Relaxed structures: In2AlN3

In In2AlN3, every In atom was replaced by B or Ga. Each began in the structure of In2AlN3, and the atoms and the lattice relaxed within its symmetry.

In2AlN3 (I-4m2), relaxed in LDA (CP2K):
{"group": "I-4m2", "cell": {"a": 3.35, "c": 14.318}, "sites": [["Al", "2b", 0, 0, 0.5], ["In", "4e", 0, 0, 0.1584], ["N", "2d", 0, 0.5, 0.75], ["N", "4f", 0, 0.5, 0.0657]]}

B2AlN3 (I-4m2), relaxed in LDA (CP2K):
{"group": "I-4m2", "cell": {"a": 2.686, "c": 11.797}, "sites": [["Al", "2b", 0, 0, 0.5], ["B", "4e", 0, 0, 0.1754], ["N", "2d", 0, 0.5, 0.75], ["N", "4f", 0, 0.5, 0.1024]]}

Ga2AlN3 (I-4m2), relaxed in PBEsol (Quantum ESPRESSO):
{"group": "I-4m2", "cell": {"a": 3.156, "c": 13.344}, "sites": [["Al", "2b", 0, 0, 0.5], ["Ga", "4e", 0, 0, 0.1648], ["N", "2d", 0, 0.5, 0.75], ["N", "4f", 0, 0.5, 0.079]]}

Ga2AlN3 (I-4m2), relaxed in PBE (GPAW):
{"group": "I-4m2", "cell": {"a": 3.212, "c": 13.586}, "sites": [["Al", "2b", 0, 0, 0.5], ["Ga", "4e", 0, 0, 0.1641], ["N", "2d", 0, 0.5, 0.75], ["N", "4f", 0, 0.5, 0.0771]]}

Ga2AlN3 (I-4m2), relaxed in LDA (CP2K):
{"group": "I-4m2", "cell": {"a": 3.136, "c": 13.256}, "sites": [["Al", "2b", 0, 0, 0.5], ["Ga", "4e", 0, 0, 0.1645], ["N", "2d", 0, 0.5, 0.75], ["N", "4f", 0, 0.5, 0.0785]]}

Ga2AlN3 (I-4m2), held on the lattice of In2AlN3, relaxed in PBEsol (Quantum ESPRESSO):
{"group": "I-4m2", "cell": {"a": 3.366, "c": 14.378}, "sites": [["Al", "2b", 0, 0, 0.5], ["Ga", "4e", 0, 0, 0.165], ["N", "2d", 0, 0.5, 0.75], ["N", "4f", 0, 0.5, 0.0789]]}

Ga2AlN3 (I-4m2), held on the lattice of In2AlN3, relaxed in PBE (GPAW):
{"group": "I-4m2", "cell": {"a": 3.401, "c": 14.549}, "sites": [["Al", "2b", 0, 0, 0.5], ["Ga", "4e", 0, 0, 0.1645], ["N", "2d", 0, 0.5, 0.75], ["N", "4f", 0, 0.5, 0.0776]]}

Ga2AlN3 (I-4m2), held on the lattice of In2AlN3, relaxed in r2SCAN (VASP):
{"group": "I-4m2", "cell": {"a": 3.372, "c": 14.457}, "sites": [["Al", "2b", 0, 0, 0.5], ["Ga", "4e", 0, 0, 0.1649], ["N", "2d", 0, 0.5, 0.75], ["N", "4f", 0, 0.5, 0.0784]]}

Ga2AlN3 (I-4m2), held on the lattice of In2AlN3, relaxed in LDA (CP2K):
{"group": "I-4m2", "cell": {"a": 3.35, "c": 14.318}, "sites": [["Al", "2b", 0, 0, 0.5], ["Ga", "4e", 0, 0, 0.165], ["N", "2d", 0, 0.5, 0.75], ["N", "4f", 0, 0.5, 0.0788]]}
